Relaxed structures: AgInTiS3

The outermost plane of In on both faces of a (010) film of AgInTiS3 was replaced by Li, Hg or Tl. The film has 12 atoms in its cell. They relaxed, at the in-plane lattice that an earlier step gave it.

A (010) film of AgInTiS3, about 8 Å thick (on the ordered crystal's own axes), relaxed in PBEsol:
12
Lattice="9.5917 0 0 0 3.4441 0 0 0 18.7924" pbc="T T F"
In 7.194 0 6.751
Ag 2.398 0 7.185
S 0.162 0 7.692
S 4.633 0 7.692
S 7.194 1.722 8.866
Ti 0 1.722 9.396
Ti 4.796 1.722 9.396
S 2.398 1.722 9.927
S 4.958 0 11.101
S 9.429 0 11.101
Ag 7.194 0 11.607
In 2.398 0 12.041

A (010) film of AgInTiS3, about 8 Å thick (on the ordered crystal's own axes), with Li for the outermost In, relaxed in PBEsol:
12
Lattice="9.5917 0 0 0 3.4441 0 0 0 18.2387" pbc="T T F"
Li 7.194 0 7.043
S 0.046 0 7.376
S 4.75 0 7.376
Ag 2.398 0 7.618
S 7.194 1.722 8.612
Ti 0 1.722 9.119
Ti 4.796 1.722 9.119
S 2.398 1.722 9.626
Ag 7.194 0 10.621
S 4.842 0 10.862
S 9.545 0 10.862
Li 2.398 0 11.196

A (010) film of AgInTiS3, about 8 Å thick (on the ordered crystal's own axes), with Hg for the outermost In, relaxed in PBEsol:
12
Lattice="9.5917 0 0 0 3.4441 0 0 0 18.2387" pbc="T T F"
Hg 7.194 0 6.197
S 0.089 0 7.387
S 4.707 0 7.387
Ag 2.398 0 7.855
S 7.194 1.722 8.535
Ti 0 1.722 9.119
Ti 4.796 1.722 9.119
S 2.398 1.722 9.704
Ag 7.194 0 10.384
S 4.885 0 10.852
S 9.503 0 10.852
Hg 2.398 0 12.042

A (010) film of AgInTiS3, about 8 Å thick (on the ordered crystal's own axes), with Tl for the outermost In, relaxed in PBEsol:
12
Lattice="9.5917 0 0 0 3.4441 0 0 0 18.2387" pbc="T T F"
Tl 7.194 0 5.999
S 0.147 0 7.407
S 4.649 0 7.407
Ag 2.398 0 8.003
S 7.194 1.722 8.328
Ti 0 1.722 9.119
Ti 4.796 1.722 9.119
S 2.398 1.722 9.911
Ag 7.194 0 10.236
S 4.943 0 10.831
S 9.445 0 10.831
Tl 2.398 0 12.24
